Relaxed structures: Ba4Sr3MgGe4

Biaxial strain was applied to Ba4Sr3MgGe4 in the (001) plane. Positive strain is tensile. Indices refer to the conventional cell of the ordered crystal (Pm). The atoms and the rest of the lattice relaxed, so that the only stress is the imposed one.

Ba4Sr3MgGe4 (Pm), +0.75% biaxial strain in the (001) plane, relaxed in HSE06 (VASP):
{"group": "Pm", "cell": {"a": 8.58, "b": 5.164, "c": 9.475, "beta": 91.58}, "sites": [["Ba", "1a", 0.4899, 0, 0.6957], ["Ba", "1a", 0.9549, 0, 0.8171], ["Ba", "1b", 0.0215, 0.5, 0.1542], ["Ba", "1b", 0.5128, 0.5, 0.3231], ["Ge", "1a", 0.2333, 0, 0.3912], ["Ge", "1a", 0.7304, 0, 0.0895], ["Ge", "1b", 0.2912, 0.5, 0.8973], ["Ge", "1b", 0.7673, 0.5, 0.6219], ["Mg", "1b", 0.6303, 0.5, 0.9378], ["Sr", "1a", 0.3615, 0, 0.0734], ["Sr", "1a", 0.8538, 0, 0.419], ["Sr", "1b", 0.1532, 0.5, 0.5797]]}

Ba4Sr3MgGe4 (Pm), +0.75% biaxial strain in the (001) plane, relaxed in PBEsol (VASP):
{"group": "Pm", "cell": {"a": 8.428, "b": 5.091, "c": 9.325, "beta": 91.45}, "sites": [["Ba", "1a", 0.487, 0, 0.696], ["Ba", "1a", 0.9553, 0, 0.8169], ["Ba", "1b", 0.0219, 0.5, 0.1525], ["Ba", "1b", 0.5151, 0.5, 0.324], ["Ge", "1a", 0.2336, 0, 0.3907], ["Ge", "1a", 0.731, 0, 0.0901], ["Ge", "1b", 0.2907, 0.5, 0.8954], ["Ge", "1b", 0.7654, 0.5, 0.6254], ["Mg", "1b", 0.634, 0.5, 0.9362], ["Sr", "1a", 0.3613, 0, 0.0747], ["Sr", "1a", 0.8529, 0, 0.4187], ["Sr", "1b", 0.1518, 0.5, 0.5792]]}

Ba4Sr3MgGe4 (Pm), +0.75% biaxial strain in the (001) plane, relaxed in r2SCAN (VASP):
{"group": "Pm", "cell": {"a": 8.571, "b": 5.155, "c": 9.434, "beta": 91.54}, "sites": [["Ba", "1a", 0.4889, 0, 0.695], ["Ba", "1a", 0.9546, 0, 0.8167], ["Ba", "1b", 0.022, 0.5, 0.1534], ["Ba", "1b", 0.5134, 0.5, 0.324], ["Ge", "1a", 0.2324, 0, 0.3924], ["Ge", "1a", 0.7296, 0, 0.089], ["Ge", "1b", 0.2922, 0.5, 0.8978], ["Ge", "1b", 0.7677, 0.5, 0.6211], ["Mg", "1b", 0.6304, 0.5, 0.9372], ["Sr", "1a", 0.3619, 0, 0.0748], ["Sr", "1a", 0.8544, 0, 0.4177], ["Sr", "1b", 0.1524, 0.5, 0.5808]]}

Ba4Sr3MgGe4 (Pm), +1.5% biaxial strain in the (001) plane, relaxed in HSE06 (VASP):
{"group": "Pm", "cell": {"a": 8.644, "b": 5.202, "c": 9.404, "beta": 91.48}, "sites": [["Ba", "1a", 0.4883, 0, 0.6947], ["Ba", "1a", 0.9528, 0, 0.8174], ["Ba", "1b", 0.0232, 0.5, 0.1537], ["Ba", "1b", 0.5142, 0.5, 0.3219], ["Ge", "1a", 0.2317, 0, 0.3926], ["Ge", "1a", 0.7283, 0, 0.0901], ["Ge", "1b", 0.2936, 0.5, 0.8986], ["Ge", "1b", 0.7677, 0.5, 0.6229], ["Mg", "1b", 0.6314, 0.5, 0.9345], ["Sr", "1a", 0.3617, 0, 0.074], ["Sr", "1a", 0.8545, 0, 0.4188], ["Sr", "1b", 0.1526, 0.5, 0.5809]]}

Ba4Sr3MgGe4 (Pm), +1.5% biaxial strain in the (001) plane, relaxed in PBEsol (VASP):
{"group": "Pm", "cell": {"a": 8.49, "b": 5.129, "c": 9.258, "beta": 91.42}, "sites": [["Ba", "1a", 0.486, 0, 0.6951], ["Ba", "1a", 0.9537, 0, 0.8172], ["Ba", "1b", 0.0231, 0.5, 0.152], ["Ba", "1b", 0.5159, 0.5, 0.3233], ["Ge", "1a", 0.2321, 0, 0.3918], ["Ge", "1a", 0.7291, 0, 0.0904], ["Ge", "1b", 0.2928, 0.5, 0.8967], ["Ge", "1b", 0.7663, 0.5, 0.6258], ["Mg", "1b", 0.6347, 0.5, 0.9339], ["Sr", "1a", 0.3616, 0, 0.0752], ["Sr", "1a", 0.8537, 0, 0.4185], ["Sr", "1b", 0.1512, 0.5, 0.5801]]}

Ba4Sr3MgGe4 (Pm), +1.5% biaxial strain in the (001) plane, relaxed in r2SCAN (VASP):
{"group": "Pm", "cell": {"a": 8.635, "b": 5.194, "c": 9.358, "beta": 91.41}, "sites": [["Ba", "1a", 0.4871, 0, 0.6939], ["Ba", "1a", 0.9526, 0, 0.8173], ["Ba", "1b", 0.0236, 0.5, 0.153], ["Ba", "1b", 0.5151, 0.5, 0.3225], ["Ge", "1a", 0.2305, 0, 0.3933], ["Ge", "1a", 0.7274, 0, 0.09], ["Ge", "1b", 0.2947, 0.5, 0.899], ["Ge", "1b", 0.7682, 0.5, 0.6224], ["Mg", "1b", 0.6317, 0.5, 0.9335], ["Sr", "1a", 0.3622, 0, 0.0754], ["Sr", "1a", 0.8551, 0, 0.4179], ["Sr", "1b", 0.1518, 0.5, 0.5819]]}

Ba4Sr3MgGe4 (Pm), +2.25% biaxial strain in the (001) plane, relaxed in HSE06 (VASP):
{"group": "Pm", "cell": {"a": 8.708, "b": 5.241, "c": 9.331, "beta": 91.38}, "sites": [["Ba", "1a", 0.4867, 0, 0.6937], ["Ba", "1a", 0.9505, 0, 0.8176], ["Ba", "1b", 0.0249, 0.5, 0.1534], ["Ba", "1b", 0.516, 0.5, 0.3206], ["Ge", "1a", 0.2297, 0, 0.3939], ["Ge", "1a", 0.726, 0, 0.0905], ["Ge", "1b", 0.2961, 0.5, 0.9], ["Ge", "1b", 0.7686, 0.5, 0.6236], ["Mg", "1b", 0.6325, 0.5, 0.9313], ["Sr", "1a", 0.3617, 0, 0.0748], ["Sr", "1a", 0.8552, 0, 0.4183], ["Sr", "1b", 0.1521, 0.5, 0.5821]]}

Ba4Sr3MgGe4 (Pm), +2.25% biaxial strain in the (001) plane, relaxed in PBEsol (VASP):
{"group": "Pm", "cell": {"a": 8.553, "b": 5.167, "c": 9.191, "beta": 91.39}, "sites": [["Ba", "1a", 0.4852, 0, 0.6942], ["Ba", "1a", 0.952, 0, 0.8174], ["Ba", "1b", 0.0244, 0.5, 0.1514], ["Ba", "1b", 0.5169, 0.5, 0.3224], ["Ge", "1a", 0.2303, 0, 0.3932], ["Ge", "1a", 0.7267, 0, 0.0906], ["Ge", "1b", 0.2951, 0.5, 0.8981], ["Ge", "1b", 0.7674, 0.5, 0.6259], ["Mg", "1b", 0.6352, 0.5, 0.9318], ["Sr", "1a", 0.3615, 0, 0.0759], ["Sr", "1a", 0.8544, 0, 0.418], ["Sr", "1b", 0.1508, 0.5, 0.5812]]}

Ba4Sr3MgGe4 (Pm), +2.25% biaxial strain in the (001) plane, relaxed in r2SCAN (VASP):
{"group": "Pm", "cell": {"a": 8.699, "b": 5.232, "c": 9.283, "beta": 91.27}, "sites": [["Ba", "1a", 0.4853, 0, 0.6927], ["Ba", "1a", 0.9504, 0, 0.8178], ["Ba", "1b", 0.0254, 0.5, 0.1527], ["Ba", "1b", 0.5173, 0.5, 0.3209], ["Ge", "1a", 0.2286, 0, 0.3945], ["Ge", "1a", 0.725, 0, 0.0909], ["Ge", "1b", 0.2972, 0.5, 0.9001], ["Ge", "1b", 0.7689, 0.5, 0.6237], ["Mg", "1b", 0.6327, 0.5, 0.9299], ["Sr", "1a", 0.3622, 0, 0.076], ["Sr", "1a", 0.8558, 0, 0.4179], ["Sr", "1b", 0.1513, 0.5, 0.583]]}

Ba4Sr3MgGe4 (Pm), +2.25% biaxial strain in the (001) plane, other dimensions held, relaxed in HSE06 (VASP):
{"group": "Pm", "cell": {"a": 8.708, "b": 5.241, "c": 9.554, "beta": 91.73}, "sites": [["Ba", "1a", 0.4899, 0, 0.6952], ["Ba", "1a", 0.9508, 0, 0.8168], ["Ba", "1b", 0.0232, 0.5, 0.1529], ["Ba", "1b", 0.5123, 0.5, 0.3249], ["Ge", "1a", 0.2334, 0, 0.3921], ["Ge", "1a", 0.7297, 0, 0.0891], ["Ge", "1b", 0.293, 0.5, 0.8984], ["Ge", "1b", 0.7689, 0.5, 0.6203], ["Mg", "1b", 0.6283, 0.5, 0.9391], ["Sr", "1a", 0.3626, 0, 0.0729], ["Sr", "1a", 0.8556, 0, 0.4179], ["Sr", "1b", 0.1524, 0.5, 0.5803]]}

Ba4Sr3MgGe4 (Pm), +2.25% biaxial strain in the (001) plane, other dimensions held, relaxed in PBEsol (VASP):
{"group": "Pm", "cell": {"a": 8.553, "b": 5.167, "c": 9.393, "beta": 91.51}, "sites": [["Ba", "1a", 0.4867, 0, 0.6954], ["Ba", "1a", 0.9515, 0, 0.8169], ["Ba", "1b", 0.0232, 0.5, 0.1512], ["Ba", "1b", 0.5146, 0.5, 0.325], ["Ge", "1a", 0.2336, 0, 0.3916], ["Ge", "1a", 0.7303, 0, 0.0903], ["Ge", "1b", 0.2924, 0.5, 0.8967], ["Ge", "1b", 0.7666, 0.5, 0.6243], ["Mg", "1b", 0.6326, 0.5, 0.9361], ["Sr", "1a", 0.3624, 0, 0.0744], ["Sr", "1a", 0.8547, 0, 0.4181], ["Sr", "1b", 0.1513, 0.5, 0.58]]}

Ba4Sr3MgGe4 (Pm), +2.25% biaxial strain in the (001) plane, other dimensions held, relaxed in r2SCAN (VASP):
{"group": "Pm", "cell": {"a": 8.699, "b": 5.232, "c": 9.511, "beta": 91.73}, "sites": [["Ba", "1a", 0.4889, 0, 0.6947], ["Ba", "1a", 0.9502, 0, 0.8164], ["Ba", "1b", 0.0238, 0.5, 0.1519], ["Ba", "1b", 0.5128, 0.5, 0.3256], ["Ge", "1a", 0.2326, 0, 0.3931], ["Ge", "1a", 0.7289, 0, 0.0888], ["Ge", "1b", 0.2942, 0.5, 0.899], ["Ge", "1b", 0.7693, 0.5, 0.6195], ["Mg", "1b", 0.6283, 0.5, 0.9386], ["Sr", "1a", 0.3631, 0, 0.0743], ["Sr", "1a", 0.8561, 0, 0.4166], ["Sr", "1b", 0.1518, 0.5, 0.5815]]}
